Hf2SSeTe2 (Cm)

The starting structure is that of HfSe2 (P-3m1), with 1/2 of the Se replaced by Te and 1/4 of the Se replaced by S in one ordered arrangement.

Method
Structure relaxed by PBE+D3(BJ) in a DFT program.

Computing times, on virtual CPUs of a shared Intel Xeon (Granite Rapids) server
Method | k-points | One run
PBE+D3(BJ) | 8×5×8 | 3.2 min on 8 CPUs
One run is the wall time to compute the 12-atom cell from scratch, at fixed geometry with those k-points, plus any analysis of its bands, orbitals and charges, which differs between methods.

The density of states is a broadened average over interpolated bands, and can be 20% or more from the value at the Fermi level itself. The formation energy's elemental references include the S8 molecule.

Properties
Method | Formation energy (eV/atom) | Volume per atom (Å³) | Density of states within 0.4 eV of E_F (states/eV per atom)
PBE+D3(BJ) | −1.146 | 26.22 | 0.20

It has no band gap in PBE+D3(BJ), and the states at the Fermi level are mainly Hf d and Te p.

Structure
data_Hf2SSeTe2
_symmetry_space_group_name_H-M 'Cm'
_symmetry_Int_Tables_number 8
_cell_length_a 26.318
_cell_length_b 3.761
_cell_length_c 6.524
_cell_angle_alpha 90
_cell_angle_beta 103.03
_cell_angle_gamma 90
loop_
_atom_site_label
_atom_site_fract_x
_atom_site_fract_y
_atom_site_fract_z
S1 0.9428 0 0.267
S2 0.6947 0 0.0463
Se1 0.4343 0 0.7602
Se2 0.0568 0 0.7067
Te1 0.3221 0 0.9962
Te2 0.8194 0 0.4941
Te3 0.5684 0 0.2133
Te4 0.1769 0 0.5311
Hf1 0.9944 0 0.9814
Hf2 0.4954 0 0.4831
Hf3 0.2464 0 0.251
Hf4 0.7482 0 0.7696